Relaxed structures: Sc2InGaO6

One point defect at a time was put into Sc2InGaO6: O vacancy (next to 3 Ga and 1 Sc); Ga interstitial. The perfect cell has 30 atoms. Its lattice was held, and the atoms relaxed.

A neutral O vacancy (next to 3 Ga and 1 Sc) in Sc2InGaO6 (P-3m1), 30-atom cell, relaxed in PBE (VASP):
29
Lattice="0 5.8931 0 -5.1036 -2.9466 0 0 0 12.5904" pbc="T T T"
O -3.395 3.921 0.939
O -5.099 1.014 1.085
O -1.729 0.958 1.085
Sc -3.371 3.908 2.875
O -5.045 -2.887 3.217
O -3.428 -0.085 3.217
Sc -1.707 0.948 3.205
Sc -5.08 0.999 3.205
O -1.708 2.947 3.366
O -1.766 0.665 5.266
O -4.864 1.192 5.266
Ga -1.498 2.826 6.128
Ga -3.367 0.314 6.436
Ga -0.257 5.701 6.436
O -4.695 -1.221 6.919
O -1.82 -0.293 7.537
O -4.061 1.718 7.537
Sc -5.055 -1.014 9.084
O -1.668 2.925 9.157
Sc -3.388 1.927 9.436
Sc -1.665 4.912 9.436
O -5.064 -2.89 9.626
O -3.434 -0.067 9.626
O -3.367 1.981 11.547
O -0.042 1.986 11.516
O -1.701 4.867 11.547
In -3.427 0.017 12.471
In -0.03 0.008 12.471
In -1.654 2.916 12.566

A neutral Ga interstitial in Sc2InGaO6 (P-3m1), 30-atom cell, relaxed in PBE (VASP):
31
Lattice="0 5.8931 0 -5.1036 -2.9466 0 0 0 12.5904" pbc="T T T"
In -3.403 0 0
In -1.7 2.968 0.024
O -3.418 -1.95 1.039
O -1.698 0.935 1.017
O -5.091 0.953 1.08
Sc -1.68 0.851 3.04
O -1.747 2.802 3.072
Sc -3.414 3.823 3.086
O -5.077 2.81 3.155
Sc -0.027 3.799 3.175
O -3.389 -0.091 3.404
O -1.326 0.878 5.225
O -0.587 3.754 5.247
O -3.313 3.661 5.294
Ga -2.429 -0.562 5.987
Ga -1.897 2.515 6.065
Ga -4.908 -2.515 6.524
Ga -4.379 0.565 6.609
O -3.492 2.235 7.296
O -1.111 5.081 7.342
O -0.377 2.066 7.366
O -3.415 0.092 9.184
Sc -1.673 -0.852 9.416
O -1.727 3.083 9.437
O -5.058 -2.803 9.518
Sc -3.39 2.07 9.504
Sc -0.02 2.096 9.551
O -1.714 -0.953 11.51
O -3.387 1.95 11.551
O -0.003 2.012 11.573
In -0.001 5.872 12.566
